Relaxed structures: MgHfN2

The crystal structure of MgHfN2 was changed from R-3m to Pnma or I41/amd. The composition was held, and the atoms and the lattice relaxed within each structure's symmetry.

MgHfN2 (R-3m), relaxed in WC (Quantum ESPRESSO):
{"group": "R-3m", "cell": {"a": 3.183, "c": 15.333}, "sites": [["Hf", "3b", 0, 0, 0.5], ["Mg", "3a", 0, 0, 0], ["N", "6c", 0, 0, 0.2455]]}

MgHfN2 (R-3m), relaxed in LAK (VASP):
{"group": "R-3m", "cell": {"a": 3.186, "c": 15.363}, "sites": [["Hf", "3b", 0, 0, 0.5], ["Mg", "3a", 0, 0, 0], ["N", "6c", 0, 0, 0.246]]}

MgHfN2 (R-3m), relaxed in optB88-vdW (SIESTA):
{"group": "R-3m", "cell": {"a": 3.2, "c": 15.461}, "sites": [["Hf", "3b", 0, 0, 0.5], ["Mg", "3a", 0, 0, 0], ["N", "6c", 0, 0, 0.2454]]}

MgHfN2 (Pnma), relaxed in r2SCAN (VASP):
{"group": "Pnma", "cell": {"a": 6.358, "b": 4.404, "c": 7.372}, "sites": [["Hf", "4c", 0.0878, 0.25, 0.3695], ["Mg", "4c", 0.0785, 0.25, 0.8813], ["N", "4c", 0.0793, 0.75, 0.3849], ["N", "4c", 0.0845, 0.75, 0.8679]]}

MgHfN2 (Pnma), relaxed in PBEsol (VASP):
{"group": "Pnma", "cell": {"a": 6.346, "b": 4.391, "c": 7.373}, "sites": [["Hf", "4c", 0.0874, 0.25, 0.3697], ["Mg", "4c", 0.0783, 0.25, 0.8811], ["N", "4c", 0.0789, 0.75, 0.3851], ["N", "4c", 0.0848, 0.75, 0.8677]]}

MgHfN2 (Pnma), relaxed in optB88-vdW (SIESTA):
{"group": "Pnma", "cell": {"a": 6.405, "b": 4.454, "c": 7.437}, "sites": [["Hf", "4c", 0.0872, 0.25, 0.3699], ["Mg", "4c", 0.0782, 0.25, 0.8812], ["N", "4c", 0.0791, 0.75, 0.3849], ["N", "4c", 0.0848, 0.75, 0.8678]]}

MgHfN2 (I41/amd), relaxed in WC (Quantum ESPRESSO):
{"group": "I4_1/amd", "origin": 2, "cell": {"a": 4.418, "c": 9.14}, "sites": [["Hf", "4a", 0, 0.25, 0.875], ["Mg", "4b", 0, 0.25, 0.375], ["N", "8e", 0, 0.25, 0.1146]]}

MgHfN2 (I41/amd), relaxed in LAK (VASP):
{"group": "I4_1/amd", "origin": 2, "cell": {"a": 4.426, "c": 9.159}, "sites": [["Hf", "4a", 0, 0.25, 0.875], ["Mg", "4b", 0, 0.25, 0.375], ["N", "8e", 0, 0.25, 0.1149]]}

MgHfN2 (I41/amd), relaxed in optB88-vdW (SIESTA):
{"group": "I4_1/amd", "origin": 2, "cell": {"a": 4.451, "c": 9.171}, "sites": [["Hf", "4a", 0, 0.25, 0.875], ["Mg", "4b", 0, 0.25, 0.375], ["N", "8e", 0, 0.25, 0.1152]]}
